Crystal record: Ag3CoF6 (R-3)

The starting structure is that of Li3CuF6 (R-3), with Cu replaced by Co, and Li replaced by Ag.

VASP relaxed the atoms and the lattice in PBE+U, with PBE PAW potentials (F, Co, Ag), a 520 eV cutoff, Gaussian smearing of 0.05 eV, U = 3.32 eV on Co d and 4×4×4 k-points along the computed cell's own vectors. r2SCAN was run once at that geometry, with no U, from the same starting spins. The spins are collinear and spin–orbit coupling is left out, so no moment has an orbital part. An atom's moment is the part within a sphere round it, so the atoms' moments needn't add up to the cell's. In a test, such moments on V to Ni lay typically 0.2 to 0.4 μB from measured ordered moments. In a test, a search of spin orders like the one below ended with antiparallel spins for three in four known antiferromagnets, and with parallel ones for seven in eight ferromagnets.

Computing times, on virtual CPUs of a shared Intel Xeon server
Method | k-points | Work | Runs | Total CPU time
PBE+U (VASP) | 4×4×4 | 1 cell of 20 atoms, relaxed | 16 | 17 h
r2SCAN (VASP) | 4×4×4 | 1 cell of 20 atoms, fixed geometry | 1 | 3.8 h
A total includes any relaxation, mostly from another method's geometry, and further runs for band edges, spin states, other properties or references, whose cells and meshes can differ.

In a metal, r2SCAN tends to overstate moments. The PBE+U formation energy is against the pure elements, each relaxed by the same method but with no U on Co. It includes the fitted corrections of Wang et al. (2021) that the Materials Project uses: −0.462 eV for each F and −1.638 eV for each Co. In a test on known compounds, such values lay typically 0.05 eV per atom from measured enthalpies, and over 0.18 in one case of ten. It doesn't show whether the crystal is stable against other compounds.

The crystal is trigonal, R-3 (No. 148, hexagonal axes), with a = 9.836 Å, c = 11.286 Å. These and the sites are of the conventional cell, and the computed one has 20 atoms.

Element | Site | Position | Spin moment in PBE+U (μB) | Spin moment in r2SCAN (μB)
F | 18f | 0.1856, 0.1378, 0.0935 | 0.11 | 0.11
F | 18f | 0.0315, 0.1823, 0.3917 | 0.07 | 0.09
Co | 3a | 0, 0, 0 | 3.20 | 3.16
Co | 3b | 0, 0, 1/2 | 2.82 | 2.96
Ag | 18f | 0.3997, 0.1067, 0.0326 | 0.13 | 0.10

Property | Method and value
Net spin moment of the 20-atom cell | PBE+U gives 8.00 μB, r2SCAN gives 8.00 μB
Formation energy | PBE+U gives −1.623 eV/atom
Volume | PBE+U gives 15.76 Å³ per atom

In PBE+U the state given has parallel spins, and no gap or one of under 0.1 eV. Its spins started with sizes of 4 μB on Co. The crystal was first relaxed from a start with parallel spins, and one other pattern of signs was then tried at that geometry. The first state is the one given. The other had antiparallel spins that cancel, and lay 5 meV per atom of Co above it. So small a difference leaves the true order open. The same was done from low starting moments on Co, which ended 25 meV per atom higher, with no moment on Co. The relaxation kept the symmetry of the atoms and their starting spins. Any distortions of under 0.02 Å were then averaged out.